Relaxed structures from a DFT study of Zr on Al's site in AlSb (F-43m)

They can include metastable forms and reference structures, such as a clean host or a free molecule. Learned potentials proposed many of the starting structures, and made any amorphous part.

A periodic cell (Al26Sb27Zr, charge +1), relaxed in r2SCAN+rVV10:
54
Lattice="9.2372 0 -9.2372 0 9.2372 -9.2372 9.2372 9.2372 0" pbc="T T T"
Sb 10.782 10.813 -16.939
Sb 13.832 13.837 -16.922
Sb 16.797 16.82 -16.786
Sb 13.85 10.8 -13.861
Sb 10.791 13.836 -13.88
Sb 13.854 16.935 -13.852
Sb 10.78 7.713 -13.847
Sb 7.705 10.79 -13.837
Sb 16.921 13.84 -13.835
Al 6.17 6.173 -12.303
Al 9.239 9.241 -12.306
Al 15.376 9.243 -12.335
Al 12.31 12.314 -12.309
Sb 10.928 16.819 -10.908
Sb 10.783 4.643 -10.777
Sb 7.704 7.711 -10.768
Sb 13.854 7.714 -10.776
Sb 4.64 10.79 -10.771
Sb 10.775 10.784 -10.773
Sb 16.903 10.856 -10.802
Sb 13.877 13.839 -10.788
Sb 7.709 13.864 -10.768
Zr 9.207 18.306 -9.267
Al 6.14 3.108 -9.196
Al 3.14 6.113 -9.203
Al 9.238 6.168 -9.235
Al 6.167 9.242 -9.232
Al 12.309 9.241 -9.238
Al 9.239 12.312 -9.236
Sb 7.698 4.642 -7.69
Sb 4.63 7.71 -7.691
Sb 10.773 7.711 -7.702
Sb 7.703 10.785 -7.697
Sb 13.837 10.787 -7.699
Sb 10.768 13.861 -7.702
Al 3.078 3.098 -6.156
Al 9.213 3.094 -6.151
Al 12.307 6.171 -6.168
Al 9.236 9.24 -6.165
Al 6.164 12.313 -6.164
Al 6.113 0.06 -6.108
Al 0.027 6.115 -6.096
Al 6.157 6.169 -6.146
Al 3.091 9.239 -6.147
Sb 4.619 4.631 -4.616
Sb 7.701 7.713 -4.618
Sb 10.77 10.789 -4.635
Al 3.124 0.062 -3.122
Al 0.034 3.108 -3.093
Al 6.163 3.101 -3.076
Al 9.221 6.115 -3.133
Al 3.088 6.171 -3.082
Al 3.09 3.096 -0.03
Al 6.104 6.115 -0.021

A periodic cell (Al26Sb27Zr, charge -1, atomic moments summing to 1.1 μB), relaxed in r2SCAN+rVV10:
54
Lattice="9.2372 0 -9.2372 0 9.2372 -9.2372 9.2372 9.2372 0" pbc="T T T"
Sb 13.86 13.868 -16.933
Sb 16.879 16.846 -16.881
Sb 10.872 10.896 -16.838
Al 12.331 9.259 -15.381
Al 9.248 12.347 -15.373
Al 15.395 12.321 -15.393
Al 12.323 15.399 -15.389
Al 15.398 18.444 -15.4
Sb 10.779 7.695 -13.872
Sb 7.697 10.776 -13.875
Sb 13.857 10.787 -13.853
Sb 16.934 13.869 -13.859
Sb 13.856 16.951 -13.855
Sb 10.781 13.868 -13.85
Al 12.318 6.166 -12.319
Al 9.237 9.234 -12.334
Al 15.384 9.258 -12.328
Al 6.157 12.29 -12.317
Al 12.319 12.321 -12.314
Al 18.463 12.343 -12.336
Al 9.243 15.369 -12.319
Al 15.39 15.399 -12.32
Al 12.311 18.443 -12.312
Sb 16.849 10.886 -10.863
Sb 10.78 4.628 -10.782
Sb 7.694 7.706 -10.781
Sb 13.871 7.696 -10.779
Sb 4.6 10.775 -10.777
Sb 10.781 10.764 -10.782
Sb 7.694 13.836 -10.781
Sb 13.852 13.869 -10.774
Sb 10.828 16.847 -10.83
Zr 9.24 0.025 -9.231
Al 12.337 3.108 -9.227
Al 9.237 6.161 -9.236
Al 6.141 9.234 -9.237
Al 12.333 9.233 -9.236
Al 9.237 12.3 -9.237
Al 15.376 12.343 -9.247
Al 6.155 15.369 -9.233
Al 12.316 15.371 -9.24
Sb 7.693 4.628 -7.692
Sb 4.603 7.695 -7.695
Sb 10.78 7.705 -7.692
Sb 7.692 10.765 -7.691
Sb 13.873 10.776 -7.696
Sb 10.781 13.834 -7.693
Al 6.155 6.166 -6.154
Al 12.321 12.294 -6.153
Al 9.232 15.369 -6.157
Al 9.238 9.235 -6.14
Sb 4.621 4.609 -4.614
Sb 7.696 7.695 -4.603
Sb 10.778 10.777 -4.6

A periodic cell (Al26Sb27Zr, charge -3, atomic moments summing to 0.9 μB), relaxed in r2SCAN+rVV10:
54
Lattice="9.2372 0 -9.2372 0 9.2372 -9.2372 9.2372 9.2372 0" pbc="T T T"
Al 12.294 12.327 -18.421
Al 15.32 15.385 -18.382
Sb 10.608 10.79 -17.087
Sb 16.911 17.056 -17.049
Sb 13.873 13.781 -16.848
Al 12.209 9.387 -15.494
Al 18.365 15.453 -15.483
Al 9.293 12.341 -15.397
Al 12.343 15.356 -15.359
Al 15.403 18.42 -15.36
Al 15.344 12.206 -15.271
Sb 10.726 7.732 -13.948
Sb 7.694 10.811 -13.86
Sb 17.024 13.796 -13.862
Sb 13.896 10.517 -13.815
Sb 10.872 13.783 -13.812
Sb 13.911 16.861 -13.796
Al 12.262 6.195 -12.379
Al 12.457 12.207 -12.352
Al 9.332 15.385 -12.366
Al 9.236 9.243 -12.328
Al 15.44 15.26 -12.275
Al 12.347 18.414 -12.299
Sb 16.188 11.148 -11.552
Sb 10.801 4.656 -10.772
Sb 13.781 7.63 -10.753
Sb 7.693 7.69 -10.782
Sb 4.611 10.808 -10.776
Sb 10.78 10.789 -10.779
Sb 7.677 13.935 -10.786
Sb 10.668 17.052 -10.774
Sb 13.885 13.78 -10.671
Zr 17.899 9.774 -9.803
Al 9.215 12.346 -9.26
Al 12.256 15.444 -9.344
Al 6.321 2.938 -9.154
Al 9.254 6.18 -9.219
Al 6.145 9.24 -9.237
Al 12.328 9.247 -9.224
Sb 7.708 4.663 -7.662
Sb 4.532 7.735 -7.735
Sb 10.809 7.701 -7.666
Sb 7.694 10.788 -7.696
Sb 10.75 13.911 -7.732
Sb 13.862 10.765 -7.643
Al 6.098 6.198 -6.199
Al 12.285 12.336 -6.192
Al 9.248 9.245 -6.148
Sb 7.736 7.623 -4.685
Sb 4.59 4.639 -4.642
Sb 10.838 10.759 -4.616
Al 6.154 3.118 -3.078
Al 0.076 2.971 -2.971
Al 7.033 8.336 -2.202

A periodic cell (Al26Sb27Zr, charge -2, atomic moments summing to 0.5 μB), relaxed in r2SCAN+rVV10:
54
Lattice="9.2372 0 -9.2372 0 9.2372 -9.2372 9.2372 9.2372 0" pbc="T T T"
Al 15.312 15.353 -18.387
Sb 10.684 10.749 -17.028
Sb 16.899 16.998 -17.032
Sb 13.851 13.759 -16.861
Al 18.4 15.459 -15.472
Al 12.29 9.375 -15.42
Al 12.332 15.353 -15.378
Al 15.402 18.437 -15.383
Al 15.314 12.186 -15.274
Sb 10.746 7.735 -13.932
Sb 7.693 10.8 -13.864
Sb 10.858 13.753 -13.855
Sb 16.953 13.853 -13.917
Sb 13.873 16.91 -13.829
Sb 13.973 10.491 -13.742
Al 12.282 6.201 -12.364
Al 12.444 12.182 -12.39
Al 9.337 15.349 -12.392
Al 9.237 9.24 -12.327
Al 15.402 15.318 -12.304
Al 12.321 18.433 -12.298
Sb 16.329 11.143 -11.382
Sb 10.787 4.645 -10.785
Sb 7.682 7.694 -10.791
Sb 4.615 10.798 -10.783
Sb 10.783 10.793 -10.789
Sb 7.695 13.93 -10.78
Sb 10.682 16.992 -10.787
Sb 13.814 7.648 -10.742
Sb 13.803 13.844 -10.747
Zr 18.033 9.634 -9.683
Al 9.217 12.333 -9.255
Al 12.247 15.447 -9.304
Al 6.162 3.086 -9.2
Al 12.287 3.076 -9.214
Al 9.238 6.174 -9.235
Al 6.146 9.238 -9.232
Al 12.322 9.249 -9.23
Sb 7.691 4.649 -7.682
Sb 4.543 7.732 -7.721
Sb 10.797 7.696 -7.68
Sb 7.682 10.793 -7.689
Sb 13.855 10.783 -7.661
Sb 10.748 13.899 -7.721
Al 9.264 3.08 -6.189
Al 6.109 6.196 -6.189
Al 9.245 9.249 -6.155
Al 12.287 12.338 -6.176
Sb 7.75 7.629 -4.672
Sb 4.601 4.637 -4.631
Sb 10.804 10.778 -4.607
Al 0.023 3.093 -3.082
Al 6.167 3.115 -3.072
Al 7.061 8.35 -2.203

A periodic cell (Al26Sb27Zr, charge -2, atomic moments summing to 1.4 μB), relaxed in r2SCAN+rVV10:
54
Lattice="9.2372 0 -9.2372 0 9.2372 -9.2372 9.2372 9.2372 0" pbc="T T T"
Al 12.311 12.265 -18.415
Al 15.395 15.32 -18.392
Sb 10.598 10.719 -17.114
Sb 16.922 17.033 -17.065
Sb 13.895 13.742 -16.856
Al 12.235 9.34 -15.476
Al 18.418 15.481 -15.511
Al 9.293 12.266 -15.404
Al 12.361 15.309 -15.35
Al 15.408 18.387 -15.371
Sb 10.765 7.71 -13.917
Sb 7.694 10.758 -13.86
Sb 17.049 13.867 -13.9
Sb 13.92 10.569 -13.791
Sb 10.855 13.741 -13.819
Sb 13.907 16.842 -13.804
Al 12.313 6.192 -12.347
Al 9.245 9.212 -12.324
Al 12.433 12.216 -12.282
Al 6.156 12.299 -12.319
Al 9.321 15.319 -12.316
Al 15.444 15.274 -12.269
Al 12.342 18.385 -12.301
Sb 16.308 11.511 -11.398
Sb 7.71 7.67 -10.764
Sb 10.791 10.737 -10.758
Sb 4.617 10.757 -10.78
Sb 7.697 13.834 -10.778
Sb 10.643 17.037 -10.787
Sb 10.857 4.65 -10.745
Sb 13.853 7.617 -10.716
Sb 13.805 13.876 -10.665
Zr 17.842 9.687 -9.866
Al 12.194 15.484 -9.29
Al 9.26 6.145 -9.215
Al 6.152 9.212 -9.228
Al 12.333 9.198 -9.211
Al 9.241 12.293 -9.234
Al 6.143 3.096 -9.064
Sb 10.824 7.646 -7.652
Sb 4.558 7.711 -7.709
Sb 7.719 10.736 -7.682
Sb 10.758 13.877 -7.712
Sb 7.725 4.652 -7.619
Sb 13.844 10.73 -7.625
Al 6.123 6.191 -6.159
Al 12.301 12.32 -6.169
Al 9.266 9.196 -6.141
Al 6.194 12.215 -6.04
Sb 4.609 4.616 -4.623
Sb 7.76 7.614 -4.624
Sb 10.849 10.727 -4.625
Al 0.173 3.086 -3.081
Al 6.407 9.022 -2.834

A periodic cell (Al26Sb27Zr, atomic moments summing to 0.6 μB), relaxed in r2SCAN+rVV10:
54
Lattice="9.2372 0 -9.2372 0 9.2372 -9.2372 9.2372 9.2372 0" pbc="T T T"
Sb 10.814 10.862 -16.904
Sb 13.836 13.835 -16.921
Sb 16.791 16.816 -16.81
Al 9.24 6.131 -15.354
Al 12.327 9.264 -15.387
Sb 10.777 7.717 -13.862
Sb 10.789 13.839 -13.867
Sb 13.857 16.945 -13.851
Sb 7.703 10.794 -13.847
Sb 13.866 10.788 -13.845
Sb 16.932 13.845 -13.835
Al 9.255 3.105 -12.317
Al 6.165 6.167 -12.308
Al 12.322 6.185 -12.319
Al 9.241 9.247 -12.313
Al 15.404 9.261 -12.304
Al 12.321 12.315 -12.309
Al 9.248 15.363 -12.347
Sb 10.922 16.823 -10.89
Sb 10.786 4.649 -10.779
Sb 7.701 7.714 -10.772
Sb 13.864 7.713 -10.77
Sb 4.63 10.795 -10.772
Sb 10.78 10.784 -10.767
Sb 16.914 10.868 -10.792
Sb 13.88 13.84 -10.78
Sb 7.707 13.869 -10.766
Al 6.156 3.106 -9.218
Al 12.325 3.104 -9.247
Al 3.137 6.122 -9.229
Al 15.343 6.114 -9.234
Al 9.24 6.172 -9.233
Al 6.162 9.248 -9.231
Al 12.321 9.243 -9.229
Al 9.241 12.321 -9.229
Zr 9.236 18.336 -9.228
Sb 7.697 4.648 -7.686
Sb 4.621 7.715 -7.691
Sb 10.78 7.71 -7.69
Sb 7.707 10.782 -7.689
Sb 13.85 10.796 -7.694
Sb 10.777 13.873 -7.698
Al 3.079 3.099 -6.155
Al 9.229 3.102 -6.151
Al 12.316 6.164 -6.156
Al 6.164 12.316 -6.153
Al 6.128 0.038 -6.124
Al 6.161 6.183 -6.145
Al 9.243 9.242 -6.147
Sb 4.622 4.637 -4.614
Sb 7.707 7.71 -4.6
Sb 10.778 10.795 -4.619
Al 3.113 0.038 -3.104
Al 6.165 3.098 -3.073

A periodic cell (Al26Sb27Zr, charge -1, atomic moments summing to 1 μB), relaxed in r2SCAN+rVV10:
54
Lattice="9.2372 0 -9.2372 0 9.2372 -9.2372 9.2372 9.2372 0" pbc="T T T"
Al 12.21 12.214 -18.405
Al 15.359 15.359 -18.305
Sb 10.523 10.565 -17.199
Sb 13.792 13.779 -16.916
Sb 17.002 17.005 -16.929
Al 12.198 9.345 -15.523
Al 9.313 12.213 -15.512
Al 9.224 6.175 -15.386
Al 6.19 9.232 -15.381
Al 15.409 12.324 -15.365
Al 12.338 15.398 -15.376
Sb 10.8 7.734 -13.87
Sb 7.724 10.816 -13.852
Sb 13.811 10.766 -13.907
Sb 10.795 13.779 -13.927
Sb 16.965 13.849 -13.825
Sb 13.879 16.944 -13.838
Al 9.413 15.361 -12.355
Al 9.253 3.081 -12.258
Al 6.182 6.158 -12.299
Al 12.35 6.22 -12.295
Al 3.099 9.231 -12.289
Al 9.251 9.251 -12.317
Al 15.439 9.469 -12.277
Al 12.348 12.324 -12.313
Al 6.187 12.354 -12.294
Sb 10.829 4.65 -10.757
Sb 7.718 7.713 -10.76
Sb 4.63 10.817 -10.756
Sb 10.799 10.789 -10.762
Sb 13.89 13.849 -10.759
Sb 13.906 7.76 -10.728
Sb 7.749 13.883 -10.731
Sb 10.787 17.007 -10.714
Sb 17.14 10.773 -10.575
Al 3.093 6.174 -9.26
Al 6.218 3.083 -9.23
Al 9.259 6.164 -9.22
Al 6.163 9.251 -9.228
Al 12.351 9.281 -9.188
Al 9.287 12.33 -9.192
Sb 7.721 4.649 -7.653
Sb 4.609 7.732 -7.682
Sb 10.801 7.717 -7.676
Sb 7.718 10.788 -7.678
Sb 13.898 10.816 -7.66
Sb 10.811 13.892 -7.67
Al 3.113 3.115 -6.128
Al 6.181 6.217 -6.131
Al 9.29 9.279 -6.125
Sb 4.652 4.67 -4.588
Sb 7.747 7.757 -4.573
Sb 10.82 10.815 -4.58
Zr 7.878 7.851 -1.362

A periodic cell (Al26Sb27Zr, charge +1), relaxed in r2SCAN+rVV10:
54
Lattice="9.2372 0 -9.2372 0 9.2372 -9.2372 9.2372 9.2372 0" pbc="T T T"
Al 12.216 12.219 -18.414
Al 15.315 15.34 -18.302
Sb 10.56 10.587 -17.158
Sb 13.779 13.771 -16.886
Sb 16.993 16.983 -16.92
Al 12.202 9.323 -15.515
Al 9.303 12.219 -15.503
Al 9.261 6.154 -15.358
Al 6.175 9.262 -15.36
Al 15.436 12.333 -15.364
Al 12.341 15.432 -15.377
Sb 10.801 7.749 -13.86
Sb 13.784 10.807 -13.933
Sb 10.832 13.77 -13.941
Sb 7.739 10.816 -13.843
Sb 16.959 13.858 -13.813
Sb 13.889 16.94 -13.827
Al 9.421 15.34 -12.401
Al 9.276 3.091 -12.276
Al 6.195 6.172 -12.283
Al 12.332 6.19 -12.319
Al 3.12 9.262 -12.302
Al 9.25 9.251 -12.306
Al 15.373 9.464 -12.342
Al 12.351 12.334 -12.283
Sb 7.725 7.722 -10.754
Sb 13.922 7.734 -10.753
Sb 10.795 10.793 -10.766
Sb 7.726 13.921 -10.757
Sb 13.901 13.859 -10.758
Sb 10.824 4.647 -10.742
Sb 4.639 10.817 -10.742
Sb 10.799 16.981 -10.722
Sb 17.08 10.754 -10.632
Al 6.2 3.093 -9.202
Al 3.122 6.154 -9.216
Al 9.255 6.171 -9.225
Al 6.174 9.251 -9.229
Al 12.343 9.28 -9.194
Al 9.283 12.336 -9.197
Sb 7.738 4.648 -7.657
Sb 4.621 7.749 -7.677
Sb 10.795 7.714 -7.684
Sb 7.714 10.793 -7.684
Sb 13.891 10.803 -7.666
Sb 10.807 13.88 -7.671
Al 3.105 3.101 -6.135
Al 6.163 6.19 -6.146
Al 9.286 9.281 -6.135
Sb 4.637 4.658 -4.606
Sb 7.729 7.733 -4.555
Sb 10.814 10.803 -4.586
Al 6.162 3.107 -3.083
Zr 7.959 7.89 -1.283

A periodic cell (Al26Sb27Zr, charge -3, atomic moments summing to 1 μB), relaxed in r2SCAN+rVV10:
54
Lattice="9.2372 0 -9.2372 0 9.2372 -9.2372 9.2372 9.2372 0" pbc="T T T"
Al 12.223 12.214 -18.432
Al 15.336 15.418 -18.299
Sb 10.526 10.576 -17.199
Sb 17.02 17.033 -16.959
Sb 13.817 13.769 -16.931
Al 12.22 9.344 -15.501
Al 9.286 12.213 -15.502
Al 9.204 6.197 -15.401
Al 12.346 15.369 -15.383
Al 15.416 18.444 -15.411
Sb 10.801 7.722 -13.858
Sb 13.862 10.737 -13.861
Sb 10.799 13.764 -13.916
Sb 7.696 10.802 -13.848
Sb 16.959 13.859 -13.832
Sb 13.865 16.942 -13.848
Al 9.437 15.396 -12.375
Al 9.222 3.06 -12.255
Al 6.172 6.165 -12.305
Al 12.355 6.228 -12.268
Al 9.258 9.263 -12.315
Al 12.358 12.301 -12.309
Al 6.206 12.376 -12.273
Al 12.303 18.442 -12.291
Al 15.485 9.441 -12.215
Sb 10.812 4.643 -10.773
Sb 7.721 7.714 -10.757
Sb 4.636 10.8 -10.783
Sb 13.879 13.859 -10.761
Sb 13.863 7.777 -10.713
Sb 10.802 10.789 -10.739
Sb 7.753 13.929 -10.746
Sb 10.745 17.029 -10.693
Sb 17.212 10.765 -10.508
Al 6.217 3.056 -9.263
Al 12.312 15.432 -9.274
Al 9.266 6.158 -9.211
Al 6.167 9.262 -9.218
Al 12.357 9.262 -9.174
Al 9.265 12.36 -9.218
Sb 7.701 4.64 -7.671
Sb 4.624 7.719 -7.678
Sb 10.813 7.712 -7.665
Sb 7.747 10.787 -7.675
Sb 13.882 10.836 -7.655
Sb 10.806 13.898 -7.669
Al 3.121 3.139 -6.116
Al 6.211 6.227 -6.119
Al 9.305 9.254 -6.114
Al 6.178 12.304 -6.125
Sb 4.662 4.691 -4.575
Sb 7.777 7.759 -4.596
Sb 10.822 10.833 -4.59
Zr 7.758 7.772 -1.477

A periodic cell (Al26Sb27Zr, charge -2, atomic moments summing to 0.5 μB), relaxed in r2SCAN+rVV10:
54
Lattice="9.2372 0 -9.2372 0 9.2372 -9.2372 9.2372 9.2372 0" pbc="T T T"
Al 12.213 12.213 -18.408
Al 15.325 15.399 -18.326
Sb 10.531 10.559 -17.191
Sb 17.015 17.016 -16.97
Sb 13.814 13.767 -16.921
Al 12.219 9.358 -15.501
Al 9.307 12.212 -15.512
Al 9.208 6.194 -15.4
Al 15.418 12.306 -15.356
Al 12.347 15.375 -15.376
Al 15.422 18.447 -15.409
Sb 10.797 7.733 -13.873
Sb 13.863 10.733 -13.861
Sb 7.707 10.808 -13.861
Sb 10.8 13.763 -13.915
Sb 16.967 13.856 -13.829
Sb 13.87 16.948 -13.842
Al 9.407 15.386 -12.384
Al 9.231 3.068 -12.252
Al 6.177 6.162 -12.302
Al 12.342 6.23 -12.283
Al 9.251 9.258 -12.32
Al 12.363 12.303 -12.309
Al 6.199 12.366 -12.283
Al 12.308 18.449 -12.286
Al 15.48 9.419 -12.219
Sb 10.822 4.64 -10.768
Sb 7.722 7.713 -10.758
Sb 4.625 10.81 -10.77
Sb 10.797 10.789 -10.751
Sb 13.882 13.857 -10.755
Sb 13.845 7.775 -10.702
Sb 7.758 13.907 -10.733
Sb 10.739 17.015 -10.701
Sb 17.198 10.77 -10.521
Al 6.22 3.065 -9.256
Al 12.314 15.431 -9.273
Al 9.262 6.154 -9.215
Al 6.163 9.259 -9.226
Al 12.341 9.277 -9.17
Al 9.283 12.349 -9.202
Sb 7.705 4.638 -7.662
Sb 4.609 7.732 -7.683
Sb 10.809 7.704 -7.667
Sb 7.737 10.788 -7.68
Sb 13.891 10.83 -7.66
Sb 10.812 13.902 -7.666
Al 3.121 3.13 -6.119
Al 6.196 6.23 -6.133
Al 9.309 9.271 -6.128
Sb 4.66 4.691 -4.579
Sb 7.782 7.764 -4.616
Sb 10.819 10.828 -4.583
Zr 7.82 7.836 -1.414

A periodic cell (Al26Sb27Zr, charge -2, atomic moments summing to 1.5 μB), relaxed in r2SCAN+rVV10:
54
Lattice="9.2372 0 -9.2372 0 9.2372 -9.2372 9.2372 9.2372 0" pbc="T T T"
Al 12.214 12.208 -18.427
Al 15.37 15.373 -18.276
Sb 10.512 10.568 -17.209
Sb 13.792 13.77 -16.926
Sb 16.994 17.02 -16.918
Al 12.199 9.336 -15.52
Al 9.292 12.209 -15.505
Al 9.215 6.188 -15.386
Al 6.176 9.226 -15.382
Al 15.406 12.32 -15.368
Al 12.335 15.382 -15.382
Sb 10.804 7.728 -13.855
Sb 13.819 10.759 -13.901
Sb 10.791 13.772 -13.925
Sb 7.708 10.807 -13.843
Sb 16.957 13.853 -13.828
Sb 13.871 16.929 -13.844
Al 9.241 3.078 -12.256
Al 6.179 6.16 -12.299
Al 12.362 6.223 -12.282
Al 3.097 9.226 -12.298
Al 9.257 9.259 -12.313
Al 15.459 9.488 -12.262
Al 12.35 12.319 -12.314
Al 6.192 12.364 -12.289
Al 9.445 15.376 -12.343
Sb 10.823 4.653 -10.763
Sb 7.72 7.715 -10.759
Sb 4.64 10.808 -10.77
Sb 10.807 10.79 -10.751
Sb 13.884 13.853 -10.76
Sb 13.917 7.757 -10.734
Sb 7.74 13.894 -10.742
Sb 10.796 17.028 -10.713
Sb 17.161 10.77 -10.552
Al 3.093 6.19 -9.262
Al 6.219 3.079 -9.238
Al 9.263 6.166 -9.216
Al 6.169 9.258 -9.22
Al 12.365 9.264 -9.191
Al 9.275 12.346 -9.207
Sb 7.717 4.652 -7.657
Sb 4.627 7.726 -7.674
Sb 10.806 7.719 -7.673
Sb 7.732 10.79 -7.674
Sb 13.888 10.825 -7.658
Sb 10.806 13.9 -7.673
Al 3.111 3.131 -6.13
Al 6.199 6.221 -6.116
Al 9.292 9.266 -6.113
Sb 4.655 4.675 -4.587
Sb 7.749 7.755 -4.563
Sb 10.823 10.826 -4.587
Zr 7.792 7.771 -1.448

A periodic cell (Al26Sb27Zr, atomic moments summing to 0.6 μB), relaxed in r2SCAN+rVV10:
54
Lattice="9.2372 0 -9.2372 0 9.2372 -9.2372 9.2372 9.2372 0" pbc="T T T"
Al 12.204 12.209 -18.417
Al 15.284 15.354 -18.286
Sb 10.531 10.565 -17.188
Sb 13.782 13.74 -16.884
Sb 16.977 16.988 -16.933
Al 12.205 9.352 -15.512
Al 9.298 12.209 -15.517
Al 9.242 6.183 -15.371
Al 6.166 9.245 -15.38
Al 12.341 15.402 -15.379
Al 15.431 12.312 -15.345
Sb 10.801 7.753 -13.864
Sb 7.723 10.812 -13.852
Sb 13.831 10.754 -13.893
Sb 10.837 13.734 -13.943
Sb 16.967 13.86 -13.818
Sb 13.877 16.938 -13.837
Al 9.44 15.345 -12.434
Al 9.263 3.089 -12.257
Al 6.189 6.169 -12.293
Al 12.337 6.213 -12.31
Al 3.099 9.245 -12.309
Al 9.247 9.255 -12.311
Al 15.452 9.459 -12.257
Al 12.375 12.307 -12.291
Sb 10.83 4.655 -10.751
Sb 7.721 7.72 -10.756
Sb 4.63 10.813 -10.756
Sb 10.794 10.794 -10.762
Sb 7.727 13.934 -10.757
Sb 13.9 13.857 -10.755
Sb 13.901 7.746 -10.73
Sb 10.784 16.981 -10.739
Sb 17.154 10.769 -10.559
Al 6.216 3.088 -9.216
Al 3.11 6.178 -9.24
Al 9.256 6.167 -9.222
Al 6.168 9.255 -9.23
Al 12.341 9.283 -9.182
Al 9.279 12.35 -9.202
Sb 7.725 4.655 -7.651
Sb 10.8 7.709 -7.678
Sb 4.614 7.752 -7.678
Sb 7.72 10.794 -7.686
Sb 13.886 10.823 -7.664
Sb 10.803 13.905 -7.676
Al 3.099 3.124 -6.138
Al 6.169 6.213 -6.14
Al 9.296 9.282 -6.134
Sb 4.64 4.672 -4.601
Sb 7.752 7.74 -4.571
Sb 10.813 10.822 -4.587
Al 6.168 3.117 -3.075
Zr 7.915 7.839 -1.329

A periodic cell (Al63Sb64Zr, atomic moments summing to 0.6 μB), relaxed in r2SCAN+rVV10:
128
Lattice="-12.3163 0 12.3163 0 12.3163 12.3163 -12.3163 12.3163 0" pbc="T T T"
Al -3.11 3.117 0.007
Al -6.146 6.145 0.011
Al -3.119 0.011 3.109
Al -6.165 3.088 3.085
Al -9.238 6.163 3.078
Sb -4.622 4.633 4.619
Sb -7.7 7.709 4.614
Sb -10.789 10.78 4.605
Sb -13.86 13.867 4.611
Al -9.245 9.245 6.147
Al -12.326 12.316 6.147
Al -6.161 0.003 6.159
Al -9.238 3.086 6.158
Al -3.084 3.085 6.154
Al -6.158 6.174 6.159
Al -6.151 12.308 6.159
Al -9.237 15.384 6.156
Al -12.321 18.459 6.154
Sb -7.698 4.633 7.693
Sb -10.78 7.704 7.687
Sb -4.615 7.707 7.704
Sb -13.862 10.776 7.684
Sb -7.701 10.775 7.689
Sb -10.783 13.847 7.689
Sb -16.936 13.862 7.691
Sb -13.862 16.93 7.7
Al -9.204 0.012 9.206
Al -12.315 3.113 9.217
Al -6.156 3.087 9.227
Al -15.394 6.157 9.238
Al -9.236 6.173 9.231
Al -3.078 6.159 9.238
Al -12.322 9.239 9.226
Al -6.156 9.248 9.238
Al -15.397 12.316 9.226
Al -9.237 12.315 9.23
Al -3.086 12.311 9.238
Al -12.318 15.387 9.232
Al -6.156 15.383 9.242
Al -9.232 18.456 9.24
Al -12.308 21.504 9.212
Sb -10.772 4.636 10.771
Sb -13.857 7.704 10.771
Sb -7.694 7.705 10.773
Sb -16.932 10.776 10.765
Sb -10.778 10.775 10.764
Sb -4.616 10.775 10.79
Sb -13.856 13.846 10.771
Sb -7.697 13.844 10.779
Sb -20.005 13.865 10.77
Sb -16.931 16.932 10.771
Sb -10.776 16.919 10.776
Sb -13.854 20.001 10.785
Al -9.207 3.115 12.309
Al -6.17 6.142 12.305
Al -12.317 6.166 12.313
Al -21.498 9.185 12.314
Al -15.397 9.239 12.312
Al -9.24 9.239 12.31
Al -18.469 12.315 12.305
Al -12.314 12.31 12.31
Al -6.161 12.311 12.326
Al -15.395 15.387 12.311
Al -9.236 15.384 12.318
Al -12.315 18.456 12.318
Al -15.446 21.494 12.325
Zr -12.312 24.573 12.32
Sb -20.009 10.784 13.848
Sb -10.777 20.008 13.848
Sb -13.862 4.639 13.859
Sb -16.937 7.708 13.857
Sb -10.777 7.704 13.852
Sb -13.849 10.772 13.85
Sb -7.705 10.772 13.859
Sb -16.93 13.846 13.851
Sb -10.777 13.845 13.855
Sb -23.03 13.947 13.909
Sb -4.63 13.867 13.859
Sb -20 16.944 13.862
Sb -13.856 16.92 13.857
Sb -7.705 16.935 13.857
Sb -16.971 19.969 13.863
Sb -13.972 22.986 13.95
Al -12.321 3.115 15.414
Al -15.397 6.175 15.402
Al -9.241 6.158 15.39
Al -18.473 9.249 15.396
Al -12.315 9.236 15.398
Al -6.169 9.225 15.395
Al -21.539 12.317 15.405
Al -15.387 12.311 15.393
Al -9.235 12.314 15.401
Al -18.471 15.384 15.391
Al -12.314 15.384 15.397
Al -15.399 18.456 15.398
Al -12.325 21.509 15.423
Sb -13.853 7.705 16.946
Sb -16.922 10.775 16.938
Sb -10.77 10.77 16.937
Sb -20.001 13.848 16.942
Sb -13.849 13.845 16.939
Sb -7.7 13.862 16.938
Sb -23.085 16.943 16.945
Sb -16.935 16.915 16.939
Sb -10.775 16.934 16.927
Sb -20.017 19.999 16.938
Sb -16.957 23.086 16.947
Sb -13.861 19.981 16.954
Al -15.386 9.244 18.488
Al -12.307 12.309 18.478
Al -15.393 15.38 18.479
Al -18.475 18.458 18.474
Al -12.311 18.461 18.478
Al -21.553 21.541 18.475
Al -15.4 21.543 18.471
Sb -13.84 10.778 20.03
Sb -16.936 13.843 20.016
Sb -10.779 13.865 20.014
Sb -20.012 16.917 20.014
Sb -13.861 16.943 20.001
Sb -23.088 19.977 19.996
Sb -16.935 20.002 20.009
Sb -20 23.086 20.001
Al -18.469 21.542 21.551
Sb -13.915 13.946 23.048
Sb -22.977 22.983 23.001
Sb -16.948 16.947 23.088
Sb -19.979 19.974 23.09
